Relaxed structures: CrIrPt2

In CrIrPt2, one Pt atom in 16 was replaced by Cu, Zn or Ga. All runs used one cell of 32 atoms, in which the atoms and the lattice relaxed.

CrIrPt2 (P4/mmm), spin-polarized, relaxed in r2SCAN:
{"group": "P4/mmm", "cell": {"a": 3.854, "c": 3.882}, "sites": [["Cr", "1a", 0, 0, 0], ["Ir", "1c", 0.5, 0.5, 0], ["Pt", "2e", 0, 0.5, 0.5]]}

Cu substituting for Pt in CrIrPt2 (P4/mmm), 1 in 16, spin-polarized, relaxed in r2SCAN:
{"group": "Fmmm", "cell": {"a": 7.755, "b": 15.335, "c": 15.422}, "sites": [["Cr", "16j", 0.25, 0.25, 0.1257], ["Cr", "16n", 0.2495, 0, 0.3759], ["Cu", "4b", 0, 0, 0.5], ["Ir", "16k", 0.25, 0.1249, 0.25], ["Ir", "16o", 0.2484, 0.1243, 0.5], ["Pt", "4a", 0, 0, 0], ["Pt", "8c", 0, 0.25, 0.25], ["Pt", "8h", 0, 0.2492, 0.5], ["Pt", "8i", 0, 0, 0.2516], ["Pt", "16m", 0, 0.1222, 0.3768], ["Pt", "16m", 0, 0.1242, 0.1252]]}

Cu substituting for Pt in CrIrPt2 (P4/mmm), 1 in 16, spin-polarized, relaxed in PBEsol:
{"group": "Fmmm", "cell": {"a": 7.711, "b": 15.187, "c": 15.261}, "sites": [["Cr", "16j", 0.25, 0.25, 0.1256], ["Cr", "16n", 0.2495, 0, 0.3754], ["Cu", "4b", 0, 0, 0.5], ["Ir", "16k", 0.25, 0.1252, 0.25], ["Ir", "16o", 0.2486, 0.124, 0.5], ["Pt", "4a", 0, 0, 0], ["Pt", "8c", 0, 0.25, 0.25], ["Pt", "8h", 0, 0.2492, 0.5], ["Pt", "8i", 0, 0, 0.2509], ["Pt", "16m", 0, 0.1225, 0.3766], ["Pt", "16m", 0, 0.1246, 0.125]]}

Zn substituting for Pt in CrIrPt2 (P4/mmm), 1 in 16, spin-polarized, relaxed in r2SCAN:
{"group": "Fmmm", "cell": {"a": 7.773, "b": 15.338, "c": 15.441}, "sites": [["Cr", "16j", 0.25, 0.25, 0.1258], ["Cr", "16n", 0.2479, 0, 0.125], ["Ir", "16k", 0.25, 0.125, 0.25], ["Ir", "16o", 0.25, 0.1249, 0.5], ["Pt", "4a", 0, 0, 0], ["Pt", "8c", 0, 0.25, 0.25], ["Pt", "8h", 0, 0.2484, 0.5], ["Pt", "8i", 0, 0, 0.2518], ["Pt", "16m", 0, 0.1216, 0.3769], ["Pt", "16m", 0, 0.1243, 0.1252], ["Zn", "4b", 0, 0, 0.5]]}

Zn substituting for Pt in CrIrPt2 (P4/mmm), 1 in 16, spin-polarized, relaxed in PBEsol:
{"group": "Fmmm", "cell": {"a": 7.729, "b": 15.193, "c": 15.278}, "sites": [["Cr", "16j", 0.25, 0.25, 0.1256], ["Cr", "16n", 0.2478, 0, 0.1257], ["Ir", "16k", 0.25, 0.1253, 0.25], ["Ir", "16o", 0.25, 0.1246, 0], ["Pt", "4a", 0, 0, 0], ["Pt", "8c", 0, 0.25, 0.25], ["Pt", "8h", 0, 0.2487, 0.5], ["Pt", "8i", 0, 0, 0.2512], ["Pt", "16m", 0, 0.1222, 0.3766], ["Pt", "16m", 0, 0.1248, 0.1251], ["Zn", "4b", 0, 0, 0.5]]}

Ga substituting for Pt in CrIrPt2 (P4/mmm), 1 in 16, spin-polarized, relaxed in r2SCAN:
{"group": "Fmmm", "cell": {"a": 7.787, "b": 15.317, "c": 15.456}, "sites": [["Cr", "16j", 0.25, 0.25, 0.1255], ["Cr", "16n", 0.2464, 0, 0.3742], ["Ga", "4a", 0, 0, 0], ["Ir", "16k", 0.25, 0.1251, 0.25], ["Ir", "16o", 0.2498, 0.124, 0], ["Pt", "4b", 0, 0, 0.5], ["Pt", "8c", 0, 0.25, 0.25], ["Pt", "8h", 0, 0.2483, 0], ["Pt", "8i", 0, 0, 0.2487], ["Pt", "16m", 0, 0.1212, 0.1233], ["Pt", "16m", 0, 0.1245, 0.3748]]}

Ga substituting for Pt in CrIrPt2 (P4/mmm), 1 in 16, spin-polarized, relaxed in PBEsol:
{"group": "Fmmm", "cell": {"a": 7.739, "b": 15.187, "c": 15.294}, "sites": [["Cr", "16j", 0.25, 0.25, 0.1255], ["Cr", "16n", 0.2463, 0, 0.3737], ["Ga", "4a", 0, 0, 0], ["Ir", "16k", 0.25, 0.1253, 0.25], ["Ir", "16o", 0.25, 0.124, 0.5], ["Pt", "4b", 0, 0, 0.5], ["Pt", "8c", 0, 0.25, 0.25], ["Pt", "8h", 0, 0.2486, 0], ["Pt", "8i", 0, 0, 0.2493], ["Pt", "16m", 0, 0.1219, 0.1235], ["Pt", "16m", 0, 0.1249, 0.375]]}
